Monoclinic NbTi3Si4 from first principles

NbTi3Si4 was derived from HfTi3Si4 (Pm; itself made from TiSi by substitution) by replacing Hf by Nb.

PBEsol: plane-wave DFT (VASP), gave the structure
PET-OMAD-S: machine-learned potential, relaxed for itself

Computing times, on virtual CPUs of a shared server
Method | k-points | One run
PBEsol (VASP) | 8×11×6 | 2.9 min on 2 CPUs
LAK (VASP) | 8×11×6 | 6.2 min on 4 CPUs
PET-OMAD-S | n/a | under 1 s on 1 CPU
One run is the wall time to compute the 8-atom cell from scratch, at fixed geometry with those k-points, plus any analysis of its bands, orbitals and charges, which differs between methods.

The density of states is a broadened average over interpolated bands, and can be 20% or more from the value at the Fermi level itself.

Method | Formation energy (eV/atom) | Volume per atom (Å³) | Bulk modulus (GPa) | Density of states at E_F (states/eV per atom)
PBEsol | −0.811 | 14.64 | n/a | 0.48
PET-OMAD-S | −0.823 | 14.65 | 152 | n/a

It has no band gap in PBEsol, and the states at the Fermi level are mainly Ti d.

At 0 K, PET-OMAD-S finds no imaginary vibration in a supercell of 64 atoms.

The crystal is monoclinic (Pm). Its primitive cell in fractional coordinates:
a, b, c = 4.985, 3.639, 6.457 Å; α, β, γ = 90°, 89.99°, 90°
Si 0.8594 0.5 0.4502
Si 0.1443 0 0.5428
Si 0.3521 0 0.046
Si 0.6452 0.5 0.9615
Ti 0.3713 0.5 0.3249
Ti 0.8714 0 0.1747
Ti 0.1279 0.5 0.8239
Nb 0.6284 0 0.6759